Relaxed structures: Si3N4

Hydrostatic pressure was applied to Si3N4. The atoms and the lattice relaxed at each pressure.

Si3N4 (Fd-3m), at 1.5 GPa, relaxed in PBEsol (VASP):
{"group": "Fd-3m", "origin": 2, "cell": {"a": 7.734}, "sites": [["N", "32e", 0.0074, 0.0074, 0.2426], ["Si", "8b", 0.125, 0.125, 0.625], ["Si", "16c", 0, 0, 0]]}

Si3N4 (Fd-3m), at 3 GPa, relaxed in PBEsol (VASP):
{"group": "Fd-3m", "origin": 2, "cell": {"a": 7.722}, "sites": [["N", "32e", 0.0074, 0.0074, 0.2426], ["Si", "8b", 0.125, 0.125, 0.625], ["Si", "16c", 0, 0, 0]]}

Si3N4 (Fd-3m), at 4.5 GPa, relaxed in PBEsol (VASP):
{"group": "Fd-3m", "origin": 2, "cell": {"a": 7.71}, "sites": [["N", "32e", 0.0074, 0.0074, 0.2426], ["Si", "8b", 0.125, 0.125, 0.625], ["Si", "16c", 0, 0, 0]]}

Si3N4 (Fd-3m), at 6 GPa, relaxed in PBEsol (VASP):
{"group": "Fd-3m", "origin": 2, "cell": {"a": 7.698}, "sites": [["N", "32e", 0.0073, 0.0073, 0.2427], ["Si", "8b", 0.125, 0.125, 0.625], ["Si", "16c", 0, 0, 0]]}
